Relaxed structures: CsCdCl2Br

In CsCdCl2Br, one Cl atom in 12 was replaced by S, Se or I. All runs used one cell of 30 atoms, in which the atoms and the lattice relaxed.

CsCdCl2Br (P4/mmm), relaxed in PBEsol:
{"group": "P4/mmm", "cell": {"a": 5.218, "c": 5.46}, "sites": [["Br", "1c", 0.5, 0.5, 0], ["Cd", "1d", 0.5, 0.5, 0.5], ["Cl", "2e", 0, 0.5, 0.5], ["Cs", "1a", 0, 0, 0]]}

CsCdCl2Br (started in P4/mmm), relaxed in HISS:
{"group": "P2/m", "cell": {"a": 5.261, "b": 5.259, "c": 5.521, "beta": 90.03}, "sites": [["Br", "1e", 0.5, 0.5, 0], ["Cd", "1h", 0.5, 0.5, 0.5], ["Cl", "1f", 0, 0.5, 0.5], ["Cl", "1g", 0.5, 0, 0.5], ["Cs", "1a", 0, 0, 0]]}

S substituting for Cl in CsCdCl2Br (P4/mmm), 1 in 12, spin-polarized, relaxed in PBEsol:
{"group": "C2/m", "cell": {"a": 15.161, "b": 10.553, "c": 12.023, "beta": 111.37}, "sites": [["Br", "4i", 0.0619, 0.5, 0.8108], ["Br", "4i", 0.0797, 0, 0.8339], ["Br", "4i", 0.2394, 0.5, 0.4874], ["Cd", "2a", 0, 0, 0], ["Cd", "2b", 0, 0.5, 0], ["Cd", "4i", 0.1637, 0.5, 0.6631], ["Cd", "4i", 0.1684, 0, 0.6699], ["Cl", "2c", 0, 0, 0.5], ["Cl", "4g", 0, 0.2475, 0], ["Cl", "4i", 0.172, 0.5, 0.1437], ["Cl", "4i", 0.1735, 0, 0.1697], ["Cl", "8j", 0.1713, 0.244, 0.6712], ["Cs", "4e", 0.25, 0.25, 0], ["Cs", "8j", 0.0868, 0.2375, 0.3376], ["S", "2d", 0, 0.5, 0.5]]}

S substituting for Cl in CsCdCl2Br (P4/mmm), 1 in 12, spin-polarized, relaxed in r2SCAN:
{"group": "C2/m", "cell": {"a": 15.264, "b": 10.632, "c": 12.236, "beta": 111.08}, "sites": [["Br", "4i", 0.0745, 0.5, 0.8244], ["Br", "4i", 0.0825, 0, 0.8354], ["Br", "4i", 0.2421, 0.5, 0.4923], ["Cd", "2a", 0, 0, 0], ["Cd", "2b", 0, 0.5, 0], ["Cd", "4i", 0.1644, 0.5, 0.665], ["Cd", "4i", 0.1676, 0, 0.6684], ["Cl", "2c", 0, 0, 0.5], ["Cl", "4g", 0, 0.248, 0], ["Cl", "4i", 0.1678, 0.5, 0.1571], ["Cl", "4i", 0.1703, 0, 0.1699], ["Cl", "8j", 0.1701, 0.245, 0.6704], ["Cs", "4e", 0.25, 0.25, 0], ["Cs", "8j", 0.0854, 0.2415, 0.3327], ["S", "2d", 0, 0.5, 0.5]]}

S substituting for Cl in CsCdCl2Br (P4/mmm), 1 in 12, spin-polarized, relaxed in HISS:
{"group": "C2/m", "cell": {"a": 15.276, "b": 10.592, "c": 12.223, "beta": 111.24}, "sites": [["Br", "4i", 0.0736, 0.5, 0.8237], ["Br", "4i", 0.082, 0, 0.835], ["Br", "4i", 0.2435, 0.5, 0.4931], ["Cd", "2a", 0, 0, 0], ["Cd", "2b", 0, 0.5, 0], ["Cd", "4i", 0.1647, 0.5, 0.665], ["Cd", "4i", 0.1674, 0, 0.6681], ["Cl", "2c", 0, 0, 0.5], ["Cl", "4g", 0, 0.2478, 0], ["Cl", "4i", 0.1682, 0.5, 0.1566], ["Cl", "4i", 0.1704, 0, 0.1698], ["Cl", "8j", 0.1702, 0.2454, 0.6706], ["Cs", "4e", 0.25, 0.25, 0], ["Cs", "8j", 0.0861, 0.2416, 0.3323], ["S", "2d", 0, 0.5, 0.5]]}

S substituting for Cl in CsCdCl2Br (P4/mmm), 1 in 12, spin-polarized, relaxed in HSE06:
{"group": "C2/m", "cell": {"a": 15.368, "b": 10.686, "c": 12.301, "beta": 111.24}, "sites": [["Br", "4i", 0.0717, 0.5, 0.8216], ["Br", "4i", 0.0815, 0, 0.8358], ["Br", "4i", 0.2416, 0.5, 0.4919], ["Cd", "2a", 0, 0, 0], ["Cd", "2b", 0, 0.5, 0], ["Cd", "4i", 0.1641, 0.5, 0.6647], ["Cd", "4i", 0.1677, 0, 0.6682], ["Cl", "2c", 0, 0, 0.5], ["Cl", "4g", 0, 0.2471, 0], ["Cl", "4i", 0.1683, 0.5, 0.1542], ["Cl", "4i", 0.1721, 0, 0.1711], ["Cl", "8j", 0.1697, 0.2436, 0.6703], ["Cs", "4e", 0.25, 0.25, 0], ["Cs", "8j", 0.0862, 0.2405, 0.333], ["S", "2d", 0, 0.5, 0.5]]}

Se substituting for Cl in CsCdCl2Br (P4/mmm), 1 in 12, spin-polarized, relaxed in PBEsol:
30
Lattice="-5.1648 5.2819 5.532 -5.1574 -5.2621 5.52 5.166 0.0088 11.0584" pbc="T T T"
Cd -2.591 -2.563 2.793
Br -2.749 -2.621 5.533
Br -2.459 2.673 5.58
Cs -0.053 -0.079 5.741
Se -5.156 -3.235 7.921
Cd -7.658 -2.543 8.35
Cl 2.586 -0.032 8.266
Cl -7.547 0.101 8.281
Cl -2.84 0.11 8.309
Cd -2.599 2.716 8.35
Cl -5.179 2.937 8.317
Cd -2.673 -2.529 8.406
Cl -0.127 -2.475 8.362
Cl -0.004 2.459 8.51
Br -2.803 -2.571 11.144
Cs -0.003 0.014 11.132
Br -2.629 2.623 11.148
Cs -5.228 0.152 11.175
Cl -0.017 -2.756 13.593
Cl 0.108 2.719 13.725
Cd -2.588 -2.604 13.858
Cl 2.329 -0.007 13.875
Cl -2.618 0.066 13.862
Cd -2.601 2.666 13.853
Cl -7.476 -0.007 13.955
Br -2.38 -2.602 16.542
Cs 0.018 0.165 16.533
Cs -5.155 0.006 16.588
Br -2.565 2.672 16.555
Cs -5.125 -0.108 21.729

I substituting for Cl in CsCdCl2Br (P4/mmm), 1 in 12, relaxed in PBEsol:
{"group": "C2/m", "cell": {"a": 15.286, "b": 10.425, "c": 12.184, "beta": 109.81}, "sites": [["Br", "4i", 0.0842, 0, 0.8339], ["Br", "4i", 0.0874, 0.5, 0.8393], ["Br", "4i", 0.2453, 0, 0.4965], ["Cd", "2a", 0, 0, 0], ["Cd", "2b", 0, 0.5, 0], ["Cd", "4i", 0.1665, 0, 0.6661], ["Cd", "4i", 0.1782, 0.5, 0.6783], ["Cl", "2c", 0, 0, 0.5], ["Cl", "4g", 0, 0.2483, 0], ["Cl", "4i", 0.1632, 0, 0.162], ["Cl", "4i", 0.1632, 0.5, 0.1681], ["Cl", "8j", 0.1752, 0.2479, 0.677], ["Cs", "4e", 0.25, 0.25, 0], ["Cs", "8j", 0.0851, 0.2484, 0.3249], ["I", "2d", 0, 0.5, 0.5]]}

I substituting for Cl in CsCdCl2Br (P4/mmm), 1 in 12, relaxed in r2SCAN:
{"group": "C2/m", "cell": {"a": 15.458, "b": 10.54, "c": 12.321, "beta": 109.78}, "sites": [["Br", "4i", 0.0843, 0, 0.8338], ["Br", "4i", 0.0878, 0.5, 0.8398], ["Br", "4i", 0.2449, 0, 0.4962], ["Cd", "2a", 0, 0, 0], ["Cd", "2b", 0, 0.5, 0], ["Cd", "4i", 0.1666, 0, 0.6662], ["Cd", "4i", 0.1782, 0.5, 0.6784], ["Cl", "2c", 0, 0, 0.5], ["Cl", "4g", 0, 0.2481, 0], ["Cl", "4i", 0.1631, 0.5, 0.1678], ["Cl", "4i", 0.1632, 0, 0.1621], ["Cl", "8j", 0.1748, 0.248, 0.6764], ["Cs", "4e", 0.25, 0.25, 0], ["Cs", "8j", 0.0847, 0.2481, 0.3254], ["I", "2d", 0, 0.5, 0.5]]}

I substituting for Cl in CsCdCl2Br (P4/mmm), 1 in 12, relaxed in HISS:
{"group": "C2/m", "cell": {"a": 15.46, "b": 10.502, "c": 12.314, "beta": 109.91}, "sites": [["Br", "4i", 0.0842, 0, 0.8337], ["Br", "4i", 0.0881, 0.5, 0.84], ["Br", "4i", 0.2449, 0, 0.4959], ["Cd", "2a", 0, 0, 0], ["Cd", "2b", 0, 0.5, 0], ["Cd", "4i", 0.1663, 0, 0.6659], ["Cd", "4i", 0.1785, 0.5, 0.6785], ["Cl", "2c", 0, 0, 0.5], ["Cl", "4g", 0, 0.2478, 0], ["Cl", "4i", 0.1626, 0.5, 0.1678], ["Cl", "4i", 0.1632, 0, 0.1626], ["Cl", "8j", 0.1757, 0.2476, 0.6767], ["Cs", "4e", 0.25, 0.25, 0], ["Cs", "8j", 0.0851, 0.2488, 0.325], ["I", "2d", 0, 0.5, 0.5]]}

I substituting for Cl in CsCdCl2Br (P4/mmm), 1 in 12, relaxed in HSE06:
{"group": "C2/m", "cell": {"a": 15.551, "b": 10.578, "c": 12.393, "beta": 109.85}, "sites": [["Br", "4i", 0.0846, 0, 0.8339], ["Br", "4i", 0.0878, 0.5, 0.8395], ["Br", "4i", 0.2452, 0, 0.4965], ["Cd", "2a", 0, 0, 0], ["Cd", "2b", 0, 0.5, 0], ["Cd", "4i", 0.1662, 0, 0.6657], ["Cd", "4i", 0.1783, 0.5, 0.6784], ["Cl", "2c", 0, 0, 0.5], ["Cl", "4g", 0, 0.2469, 0], ["Cl", "4i", 0.1618, 0.5, 0.167], ["Cl", "4i", 0.1635, 0, 0.1633], ["Cl", "8j", 0.1751, 0.2473, 0.6764], ["Cs", "4e", 0.25, 0.25, 0], ["Cs", "8j", 0.0848, 0.2484, 0.3253], ["I", "2d", 0, 0.5, 0.5]]}
